Tetragonal KRbRuO2Cl4 from first principles

KRbRuO2Cl4 was modelled from Cs2RuO2Cl4 (I4/mmm) by replacing Cs by Rb, then replacing 50% of the Rb by K in an ordered pattern.

Method
r2SCAN: meta-GGA DFT (our DFT code), gave the structure
HSE06: hybrid DFT (VASP), at the r2SCAN geometry
PBEsol: plane-wave DFT (our DFT code), relaxed for itself

Computing times, on virtual CPUs of a shared AMD EPYC server
Method | k-points | One run
r2SCAN (our DFT code) | 5×5×5 | 67 s on 1 CPU
PBEsol (our DFT code) | 5×5×5 | 40 s on 1 CPU
r2SCAN (our DFT code, second run) | 5×5×5 | 30 s on 1 CPU
HLE17 (VASP) | 5×5×5 | not given
M06-2X (VASP) | 3×3×3 | not given
HSE06 (VASP) | 3×3×3 | not given
HSE06+BSE (VASP) | 5×5×5 | not given
PBEsol+DMFT (w2dynamics) | 6×6×6 | not given
One run is the wall time to compute the 9-atom cell from scratch, at fixed geometry with those k-points, plus any analysis of its bands, orbitals and charges, which differs between methods. The time of a method with +BSE in its name includes its semilocal bands and screening, but not the run whose gap it borrows. DMFT's k-points and times are for primitive cells, which can have fewer atoms, and one run covers its bands and all the iterations of its loop.

Structure
The crystal is tetragonal (I-4m2). Its primitive cell in JSON:
{"lattice_angstrom": [[-3.5616, 3.5616, 4.4079], [3.5616, -3.5616, 4.4079], [3.5616, 3.5616, -4.4079]], "species": ["O", "O", "Cl", "Cl", "Cl", "Cl", "Ru", "K", "Rb"], "fractional": [[0.1941, 0.1941, 0.0], [0.8059, 0.8059, 0.0], [0.2394, 0.2394, 0.4788], [0.7606, 0.7606, 0.5212], [0.2394, 0.7606, 0.0], [0.7606, 0.2394, 0.0], [0.0, 0.0, 0.0], [0.75, 0.25, 0.5], [0.25, 0.75, 0.5]]}

Stability
At 0 K, r2SCAN finds it unstable, with imaginary vibration at the zone centre (down to 130i cm⁻¹).

Properties
Method | Band gap (eV) | Formation energy (eV/atom) | Volume per atom (Å³) | Mean electronic permittivity
r2SCAN | 1.78 | −1.419 | 24.85 | 2.95
HSE06 | 3.17 | n/a | n/a | n/a
PBEsol | 1.40 | −1.281 | 24.40 | 3.13

In r2SCAN the gap is direct; the valence edge is mainly Cl p and Ru d; the conduction edge is mainly O p and Ru d. M06-2X typically makes a semiconductor's gap 2.3 eV too wide. The hybrid M06-2X in the program VASP disagrees on the band gap, giving 6.07 eV. The machine-learned potential MACE-MPA-0 disagrees on the volume per atom, giving 29.02 Å³. Dynamical mean-field theory (PBEsol+DMFT in w2dynamics; U = 4.8 eV and J = 0.62 eV on Ru d; a static U of 4 eV on Cl p and 8 eV on O p) describes the paramagnet at 600 K. Such results depend on U and J, and a gap is typically 0.6 eV off. The paramagnet is an insulator, whose states are 60% Ru d just below the gap and 43% just above. It has a gap of about 1.1 eV and no large unscreened d moment. Excitons were added by the Bethe-Salpeter equation (HSE06+BSE, in VASP), on r2SCAN bands moved rigidly to the gap of HSE06. In tests, such excitons' binding energies lay 10 to 90% above those of published calculations. The ions are held still. In a polar crystal their screening weakens the real binding, at times severalfold if it is well under 1 eV. In HSE06+BSE, the lowest direct exciton's binding energy is 2.86 eV. The binding energy counts from the smallest direct gap, and that exciton is dark or weak.